Relaxed structures: C5H5NTe3

Biaxial strain was applied to C5H5NTe3 in the (001) plane. Positive strain is tensile. The atoms and the rest of the lattice relaxed, so that the only stress is the imposed one.

C5H5NTe3 (P-1), relaxed in r2SCAN+D3(BJ):
{"group": "P-1", "cell": {"a": 4.461, "b": 7.213, "c": 13.601, "alpha": 97.35, "beta": 99.09, "gamma": 101.86}, "sites": [["C", "2i", 0.0847, 0.2829, 0.8372], ["C", "2i", 0.1427, 0.1157, 0.8844], ["C", "2i", 0.1431, 0.7226, 0.2428], ["C", "2i", 0.1773, 0.5448, 0.277], ["C", "2i", 0.4332, 0.5383, 0.3535], ["H", "2i", 0.0012, 0.0188, 0.1603], ["H", "2i", 0.0075, 0.3028, 0.4966], ["H", "2i", 0.0909, 0.1285, 0.9607], ["H", "2i", 0.3026, 0.8589, 0.2769], ["H", "2i", 0.3872, 0.108, 0.8916], ["N", "2i", 0.0309, 0.6182, 0.7673], ["Te", "2i", 0.3131, 0.2105, 0.551], ["Te", "2i", 0.3222, 0.5668, 0.8858], ["Te", "2i", 0.4278, 0.7111, 0.6324]]}

C5H5NTe3 (P-1), -1.2% biaxial strain in the (001) plane, relaxed in r2SCAN+D3(BJ):
{"group": "P-1", "cell": {"a": 4.412, "b": 7.122, "c": 13.644, "alpha": 97.43, "beta": 97.82, "gamma": 101.78}, "sites": [["C", "2i", 0.0731, 0.289, 0.8385], ["C", "2i", 0.1339, 0.1211, 0.886], ["C", "2i", 0.1491, 0.7188, 0.2421], ["C", "2i", 0.1847, 0.5399, 0.2769], ["C", "2i", 0.4374, 0.5347, 0.3534], ["H", "2i", 0.0057, 0.3035, 0.4977], ["H", "2i", 0.0066, 0.0157, 0.1578], ["H", "2i", 0.0788, 0.1341, 0.962], ["H", "2i", 0.3028, 0.8579, 0.2763], ["H", "2i", 0.3815, 0.1153, 0.8924], ["N", "2i", 0.0197, 0.6263, 0.7668], ["Te", "2i", 0.3006, 0.5774, 0.8867], ["Te", "2i", 0.311, 0.2107, 0.5535], ["Te", "2i", 0.4232, 0.7178, 0.631]]}

C5H5NTe3 (P-1), +1.2% biaxial strain in the (001) plane, relaxed in r2SCAN+D3(BJ):
{"group": "P-1", "cell": {"a": 4.519, "b": 7.294, "c": 13.467, "alpha": 98.85, "beta": 98.31, "gamma": 101.77}, "sites": [["C", "2i", 0.0685, 0.289, 0.8365], ["C", "2i", 0.1281, 0.1238, 0.8818], ["C", "2i", 0.1546, 0.7178, 0.244], ["C", "2i", 0.1895, 0.5419, 0.2763], ["C", "2i", 0.4423, 0.5367, 0.3525], ["H", "2i", 0.0118, 0.3018, 0.4975], ["H", "2i", 0.0146, 0.0102, 0.1639], ["H", "2i", 0.0803, 0.1372, 0.9597], ["H", "2i", 0.3098, 0.8538, 0.2798], ["H", "2i", 0.3688, 0.1163, 0.8867], ["N", "2i", 0.0141, 0.6206, 0.7697], ["Te", "2i", 0.2987, 0.5715, 0.8882], ["Te", "2i", 0.312, 0.2113, 0.549], ["Te", "2i", 0.4209, 0.7095, 0.6347]]}

C5H5NTe3 (P-1), +1.2% biaxial strain in the (001) plane, relaxed in rVV10:
{"group": "P-1", "cell": {"a": 4.571, "b": 7.334, "c": 13.447, "alpha": 100.29, "beta": 97.39, "gamma": 101.64}, "sites": [["C", "2i", 0.0438, 0.2869, 0.84], ["C", "2i", 0.1003, 0.122, 0.8844], ["C", "2i", 0.1715, 0.7192, 0.2415], ["C", "2i", 0.2036, 0.5434, 0.2729], ["C", "2i", 0.4512, 0.5385, 0.3488], ["H", "2i", 0.0189, 0.3011, 0.4982], ["H", "2i", 0.0463, 0.0129, 0.161], ["H", "2i", 0.0593, 0.1393, 0.9642], ["H", "2i", 0.3251, 0.8559, 0.2792], ["H", "2i", 0.3376, 0.1107, 0.8861], ["N", "2i", 0.0012, 0.6209, 0.7737], ["Te", "2i", 0.2732, 0.5727, 0.897], ["Te", "2i", 0.304, 0.2022, 0.5486], ["Te", "2i", 0.402, 0.7058, 0.6416]]}

C5H5NTe3 (P-1), +2.4% biaxial strain in the (001) plane, relaxed in r2SCAN+D3(BJ):
{"group": "P-1", "cell": {"a": 4.573, "b": 7.38, "c": 13.369, "alpha": 99.67, "beta": 98.38, "gamma": 101.77}, "sites": [["C", "2i", 0.0609, 0.2902, 0.8356], ["C", "2i", 0.1224, 0.1266, 0.8795], ["C", "2i", 0.1615, 0.7168, 0.2452], ["C", "2i", 0.1973, 0.5423, 0.2758], ["C", "2i", 0.4492, 0.5376, 0.3522], ["H", "2i", 0.0122, 0.3008, 0.4954], ["H", "2i", 0.0206, 0.0064, 0.1671], ["H", "2i", 0.08, 0.1399, 0.9586], ["H", "2i", 0.3149, 0.8519, 0.2824], ["H", "2i", 0.36, 0.1194, 0.8829], ["N", "2i", 0.0035, 0.619, 0.7718], ["Te", "2i", 0.2877, 0.5705, 0.89], ["Te", "2i", 0.3095, 0.2116, 0.5461], ["Te", "2i", 0.418, 0.7061, 0.6362]]}

C5H5NTe3 (P-1), +2.4% biaxial strain in the (001) plane, relaxed in rVV10:
{"group": "P-1", "cell": {"a": 4.625, "b": 7.421, "c": 13.374, "alpha": 101.09, "beta": 97.93, "gamma": 101.64}, "sites": [["C", "2i", 0.0416, 0.2852, 0.8396], ["C", "2i", 0.1005, 0.1218, 0.8825], ["C", "2i", 0.1757, 0.7208, 0.2418], ["C", "2i", 0.2079, 0.5462, 0.2717], ["C", "2i", 0.4554, 0.5414, 0.3482], ["H", "2i", 0.0192, 0.2983, 0.4966], ["H", "2i", 0.0468, 0.0122, 0.1639], ["H", "2i", 0.065, 0.139, 0.9634], ["H", "2i", 0.3299, 0.8562, 0.2808], ["H", "2i", 0.3349, 0.1109, 0.8831], ["N", "2i", 0.0048, 0.3833, 0.2233], ["Te", "2i", 0.2726, 0.5686, 0.8984], ["Te", "2i", 0.3015, 0.1999, 0.5457], ["Te", "2i", 0.4025, 0.7001, 0.6432]]}

C5H5NTe3 (P-1), +2.4% biaxial strain in the (001) plane, other dimensions held, relaxed in r2SCAN+D3(BJ):
{"group": "P-1", "cell": {"a": 4.574, "b": 7.382, "c": 13.573, "alpha": 98.08, "beta": 98.51, "gamma": 101.77}, "sites": [["C", "2i", 0.0564, 0.2885, 0.8367], ["C", "2i", 0.1167, 0.1266, 0.8837], ["C", "2i", 0.164, 0.7185, 0.2436], ["C", "2i", 0.1984, 0.545, 0.2771], ["C", "2i", 0.4492, 0.5397, 0.353], ["H", "2i", 0.0145, 0.3013, 0.498], ["H", "2i", 0.0252, 0.0059, 0.16], ["H", "2i", 0.072, 0.1415, 0.9611], ["H", "2i", 0.3171, 0.8526, 0.2783], ["H", "2i", 0.3543, 0.1188, 0.8884], ["N", "2i", 0.0019, 0.6152, 0.7674], ["Te", "2i", 0.2833, 0.5671, 0.8856], ["Te", "2i", 0.3132, 0.2124, 0.5489], ["Te", "2i", 0.4175, 0.7034, 0.6319]]}
